Relaxed structures: NiPbH6

In NiPbH6, every Ni atom was replaced by Cu, Zn or Pt. Each began in the structure of NiPbH6, and the atoms and the lattice relaxed within its symmetry.

NiPbH6 (R-3m), unstable to distortion according to a learned potential, relaxed in WC (GPAW):
{"group": "R-3m", "cell": {"a": 4.55, "c": 11.625}, "sites": [["H", "18h", 0.0135, 0.5068, 0.0965], ["Ni", "3b", 0, 0, 0.5], ["Pb", "3a", 0, 0, 0]]}

NiPbH6 (R-3m), unstable to distortion according to a learned potential, relaxed in B1WC (VASP):
{"group": "R-3m", "cell": {"a": 4.554, "c": 11.606}, "sites": [["H", "18h", 0.0169, 0.5084, 0.0967], ["Ni", "3b", 0, 0, 0.5], ["Pb", "3a", 0, 0, 0]]}

CuPbH6 (R-3m), unstable to distortion according to a learned potential, relaxed in PBEsol (Quantum ESPRESSO):
{"group": "R-3m", "cell": {"a": 4.301, "c": 12.85}, "sites": [["Cu", "3b", 0, 0, 0.5], ["H", "18h", 0.0304, 0.5152, 0.8968], ["Pb", "3a", 0, 0, 0]]}

ZnPbH6 (R-3m), unstable to distortion according to a learned potential, relaxed in PBEsol (Quantum ESPRESSO):
{"group": "R-3m", "cell": {"a": 4.319, "c": 12.885}, "sites": [["H", "18h", 0.0568, 0.5284, 0.9033], ["Pb", "3a", 0, 0, 0], ["Zn", "3b", 0, 0, 0.5]]}

PtPbH6 (R-3m), unstable to distortion according to a learned potential, relaxed in r2SCAN (VASP):
{"group": "R-3m", "cell": {"a": 4.775, "c": 12.397}, "sites": [["H", "18h", 0.0041, 0.5021, 0.0936], ["Pb", "3a", 0, 0, 0], ["Pt", "3b", 0, 0, 0.5]]}

PtPbH6 (R-3m), unstable to distortion according to a learned potential, relaxed in PBEsol (Quantum ESPRESSO):
{"group": "R-3m", "cell": {"a": 4.71, "c": 12.159}, "sites": [["H", "18h", 0.004, 0.502, 0.9073], ["Pb", "3a", 0, 0, 0], ["Pt", "3b", 0, 0, 0.5]]}

PtPbH6 (R-3m), unstable to distortion according to a learned potential, relaxed in WC (GPAW):
{"group": "R-3m", "cell": {"a": 4.71, "c": 12.186}, "sites": [["H", "18h", 0.003, 0.5015, 0.9073], ["Pb", "3a", 0, 0, 0], ["Pt", "3b", 0, 0, 0.5]]}

PtPbH6 (R-3m), unstable to distortion according to a learned potential, relaxed in B1WC (VASP):
{"group": "R-3m", "cell": {"a": 4.709, "c": 12.145}, "sites": [["H", "18h", 0.0021, 0.5011, 0.9072], ["Pb", "3a", 0, 0, 0], ["Pt", "3b", 0, 0, 0.5]]}

ZnPbH6 (R-3m), held on the lattice of NiPbH6, relaxed in r2SCAN (VASP):
{"group": "R-3m", "cell": {"a": 4.617, "c": 11.857}, "sites": [["H", "18h", 0.0199, 0.51, 0.0378], ["Pb", "3a", 0, 0, 0], ["Zn", "3b", 0, 0, 0.5]]}

ZnPbH6 (R-3m), held on the lattice of NiPbH6, relaxed in PBEsol (Quantum ESPRESSO):
{"group": "R-3m", "cell": {"a": 4.556, "c": 11.61}, "sites": [["H", "18h", 0.0176, 0.5088, 0.0417], ["Pb", "3a", 0, 0, 0], ["Zn", "3b", 0, 0, 0.5]]}
